Relaxed structures: Sc3MoO6

In Sc3MoO6, one Sc atom in 12 was replaced by La or Hf. All runs used one cell of 40 atoms, in which the atoms and the lattice relaxed.

Sc3MoO6 (R-3), spin-polarized, relaxed in HSE06:
{"group": "R-3", "cell": {"a": 8.889, "c": 10.457}, "sites": [["Mo", "3a", 0, 0, 0], ["Mo", "3b", 0, 0, 0.5], ["O", "18f", 0.0223, 0.805, 0.4007], ["O", "18f", 0.0272, 0.8398, 0.8687], ["Sc", "18f", 0.0411, 0.775, 0.2074]]}

Sc3MoO6 (R-3), spin-polarized, relaxed in PBEsol:
{"group": "R-3", "cell": {"a": 8.854, "c": 10.405}, "sites": [["Mo", "3a", 0, 0, 0], ["Mo", "3b", 0, 0, 0.5], ["O", "18f", 0.0215, 0.8052, 0.4006], ["O", "18f", 0.0274, 0.84, 0.8692], ["Sc", "18f", 0.0418, 0.775, 0.2067]]}

Sc3MoO6 (R-3), spin-polarized, relaxed in r2SCAN:
{"group": "R-3", "cell": {"a": 8.906, "c": 10.467}, "sites": [["Mo", "3a", 0, 0, 0], ["Mo", "3b", 0, 0, 0.5], ["O", "18f", 0.0214, 0.8045, 0.4005], ["O", "18f", 0.0272, 0.8398, 0.8685], ["Sc", "18f", 0.0411, 0.7749, 0.2073]]}

La substituting for Sc in Sc3MoO6 (R-3), 1 in 12, spin-polarized, relaxed in HSE06:
40
Lattice="0.0678 5.1741 7.0312 4.4587 2.5849 -6.9863 -4.5492 2.5589 -7.0538" pbc="T T T"
O -1.157 3.678 -9.812
O 1.794 4.968 -9.796
O -0.788 6.874 -9.603
Mo -0.043 5.147 -8.727
O 0.694 3.425 -7.749
O -1.895 5.332 -7.723
O 1.065 6.663 -7.732
Mo -0.024 10.284 -7.021
O 2.786 2.611 -5.753
O -3.411 3.738 -5.787
Sc 0.729 3.039 -5.725
Sc -2.17 5.446 -5.695
Sc 1.325 6.953 -5.726
O 0.563 8.878 -5.597
O 1.358 4.945 -5.085
O -0.627 6.611 -4.882
Sc -2.309 2.225 -4.847
O -1.001 3.877 -4.82
La 3.621 4.635 -4.793
Sc -1.448 8.531 -4.812
O -3.594 6.112 -4.19
Mo 0.001 5.158 -3.525
Sc -3.631 5.702 -2.158
Sc 1.376 1.755 -2.133
O 0.627 3.725 -2.132
O -1.532 5.387 -2.133
O 0.98 6.404 -2.148
Sc 2.305 8.073 -2.148
Sc -1.376 3.444 -1.365
O -2.907 7.526 -1.372
O -0.611 1.466 -1.343
Sc 2.197 4.874 -1.255
O 3.537 6.552 -1.35
Sc -0.806 7.226 -1.341
O -1.094 3.857 0.615
O -0.748 6.833 0.718
O 1.872 4.979 0.752
Mo 0.045 5.183 1.785
O -1.823 5.307 2.798
O 1.105 6.657 2.874

La substituting for Sc in Sc3MoO6 (R-3), 1 in 12, spin-polarized, relaxed in PBEsol:
40
Lattice="0.0772 5.1507 6.9896 4.4305 2.5754 -6.9403 -4.5389 2.5489 -7.0193" pbc="T T T"
O -1.157 3.661 -9.753
O 1.778 4.949 -9.737
O -0.792 6.839 -9.549
Mo -0.051 5.122 -8.682
O 0.683 3.415 -7.703
O -1.889 5.309 -7.684
O 1.046 6.631 -7.693
Mo -0.035 10.239 -6.978
O -3.399 3.728 -5.782
O 2.756 2.598 -5.736
Sc 0.71 3.015 -5.683
Sc -2.165 5.426 -5.656
Sc 1.313 6.934 -5.691
O 0.54 8.853 -5.549
O 1.334 4.929 -5.091
Sc -2.307 2.211 -4.826
O -1.007 3.86 -4.772
La 3.595 4.622 -4.77
O -0.626 6.584 -4.839
Sc -1.46 8.495 -4.784
O -3.584 6.103 -4.169
Mo 0.018 5.134 -3.509
Sc 1.373 1.747 -2.101
O 0.622 3.71 -2.117
O -1.52 5.365 -2.146
Sc -3.617 5.673 -2.146
O 0.977 6.376 -2.139
Sc 2.293 8.044 -2.127
Sc -1.374 3.428 -1.37
O -2.894 7.49 -1.357
O -0.611 1.458 -1.324
O 3.522 6.524 -1.332
Sc -0.799 7.199 -1.344
Sc 2.188 4.851 -1.249
O -1.079 3.86 0.603
O -0.753 6.79 0.709
O 1.864 4.959 0.754
Mo 0.048 5.16 1.778
O -1.815 5.269 2.773
O 1.095 6.625 2.869

La substituting for Sc in Sc3MoO6 (R-3), 1 in 12, spin-polarized, relaxed in r2SCAN:
40
Lattice="0.0737 5.1827 7.0369 4.4625 2.5914 -6.9898 -4.563 2.5643 -7.064" pbc="T T T"
O -1.161 3.683 -9.823
O 1.794 4.983 -9.806
O -0.797 6.886 -9.61
Mo -0.048 5.157 -8.734
O 0.694 3.432 -7.755
O -1.905 5.338 -7.729
O 1.059 6.681 -7.739
Mo -0.029 10.304 -7.028
O 2.78 2.612 -5.763
O -3.418 3.747 -5.8
Sc 0.724 3.041 -5.73
Sc -2.176 5.456 -5.7
Sc 1.323 6.972 -5.733
O 0.556 8.899 -5.594
O 1.352 4.956 -5.112
Sc -2.318 2.23 -4.853
O -0.63 6.625 -4.886
O -1.008 3.883 -4.82
La 3.62 4.646 -4.795
Sc -1.456 8.546 -4.816
O -3.597 6.13 -4.193
Mo 0.007 5.168 -3.531
Sc -3.636 5.712 -2.162
Sc 1.378 1.76 -2.129
O 0.629 3.732 -2.132
O -1.533 5.398 -2.143
O 0.983 6.416 -2.149
Sc 2.309 8.088 -2.148
Sc -1.378 3.45 -1.372
O 3.544 6.565 -1.35
O -2.911 7.54 -1.376
O -0.614 1.47 -1.343
Sc 2.2 4.885 -1.253
Sc -0.807 7.241 -1.346
O -1.089 3.87 0.606
O -0.756 6.841 0.714
O 1.879 4.992 0.754
Mo 0.047 5.193 1.787
O -1.829 5.305 2.798
O 1.104 6.672 2.883

Hf substituting for Sc in Sc3MoO6 (R-3), 1 in 12, spin-polarized, relaxed in HSE06:
40
Lattice="0.0298 5.118 6.8832 4.4797 2.6231 -6.9115 -4.4849 2.5916 -6.9267" pbc="T T T"
O -0.765 6.847 -9.759
O -1.076 3.686 -9.671
O 1.836 5.025 -9.691
Mo 0.005 5.194 -8.666
O 0.767 3.523 -7.606
O -1.828 5.368 -7.628
O 1.089 6.717 -7.65
Mo 4.436 2.693 -6.874
Sc 0.801 3.088 -5.6
Sc -2.147 5.49 -5.617
Sc 1.368 6.949 -5.632
O 0.604 8.898 -5.566
O -3.427 3.832 -5.503
O 2.874 2.775 -5.429
Hf 3.692 4.627 -4.908
O 1.587 4.984 -4.863
Sc -2.269 2.25 -4.788
O -0.926 3.917 -4.819
O -0.561 6.61 -4.849
Sc -1.356 8.564 -4.796
Mo 0.033 5.165 -3.473
Sc 2.306 8.052 -2.168
Sc 1.371 1.745 -2.129
O 0.612 3.725 -2.098
O -1.543 5.375 -2.142
Sc -3.655 5.722 -2.12
O 0.976 6.405 -2.117
O -0.601 1.464 -1.448
Sc -1.374 3.409 -1.385
O 3.505 6.507 -1.384
Sc -0.813 7.221 -1.355
O -2.893 7.537 -1.383
Sc 2.218 4.856 -1.33
O -1.048 3.61 0.662
O 1.87 4.967 0.694
O -0.732 6.81 0.658
Mo 0.022 5.139 1.707
O 0.759 3.458 2.74
O -1.83 5.29 2.707
O 1.074 6.61 2.746

Hf substituting for Sc in Sc3MoO6 (R-3), 1 in 12, spin-polarized, relaxed in PBEsol:
40
Lattice="0.0307 5.104 6.8385 4.4689 2.6125 -6.8634 -4.4702 2.5777 -6.8774" pbc="T T T"
O -0.76 6.814 -9.691
O -1.065 3.674 -9.605
O 1.827 5.008 -9.627
Mo 0.009 5.172 -8.603
O 0.767 3.514 -7.553
O -1.808 5.343 -7.571
O 1.083 6.686 -7.595
Mo 4.427 2.672 -6.836
Sc -2.144 5.474 -5.563
Sc 1.373 6.919 -5.581
Sc 0.798 3.072 -5.549
O -3.42 3.819 -5.494
O 0.603 8.868 -5.544
O 2.87 2.769 -5.413
Hf 3.686 4.622 -4.873
Sc -2.258 2.235 -4.769
O -0.929 3.898 -4.772
O 1.585 4.964 -4.817
O -0.555 6.588 -4.805
Sc -1.358 8.53 -4.771
Mo 0.033 5.142 -3.445
Sc 1.382 1.743 -2.101
O 0.611 3.709 -2.08
O -1.538 5.356 -2.13
Sc -3.643 5.697 -2.087
O 0.98 6.382 -2.109
Sc 2.295 8.031 -2.14
O -0.593 1.451 -1.431
Sc -1.376 3.398 -1.384
O 3.496 6.484 -1.351
Sc -0.8 7.199 -1.353
Sc 2.218 4.832 -1.328
O -2.877 7.511 -1.346
O -1.042 3.604 0.658
O 1.856 4.956 0.691
O -0.726 6.78 0.655
Mo 0.022 5.124 1.701
O 0.762 3.453 2.73
O -1.821 5.27 2.693
O 1.073 6.586 2.732

Hf substituting for Sc in Sc3MoO6 (R-3), 1 in 12, spin-polarized, relaxed in r2SCAN:
40
Lattice="0.0322 5.1277 6.8859 4.4881 2.6299 -6.914 -4.4936 2.5958 -6.9304" pbc="T T T"
O -0.769 6.86 -9.768
O -1.075 3.688 -9.677
O 1.839 5.042 -9.699
Mo 0.005 5.204 -8.67
O 1.087 6.734 -7.653
O 0.775 3.532 -7.608
O -1.83 5.372 -7.628
Mo 4.44 2.704 -6.875
Sc 0.804 3.094 -5.6
Sc -2.152 5.5 -5.616
Sc 1.372 6.964 -5.634
O 0.605 8.92 -5.577
O -3.434 3.84 -5.511
O 2.879 2.78 -5.429
Hf 3.697 4.645 -4.914
O 1.593 4.995 -4.869
O -0.56 6.624 -4.852
Sc -2.272 2.255 -4.794
O -0.928 3.923 -4.819
Sc -1.36 8.578 -4.801
Mo 0.036 5.175 -3.475
Sc 2.308 8.07 -2.169
Sc 1.378 1.751 -2.127
O 0.615 3.731 -2.095
O -1.546 5.386 -2.143
Sc -3.66 5.729 -2.122
O 0.982 6.418 -2.116
O -0.599 1.463 -1.456
Sc -1.376 3.415 -1.388
O 3.516 6.523 -1.375
Sc -0.812 7.235 -1.357
O -2.899 7.552 -1.373
Sc 2.228 4.864 -1.333
O -1.046 3.616 0.659
O 1.875 4.984 0.692
O -0.736 6.821 0.655
Mo 0.023 5.15 1.708
O 0.767 3.467 2.744
O -1.836 5.295 2.71
O 1.075 6.624 2.75
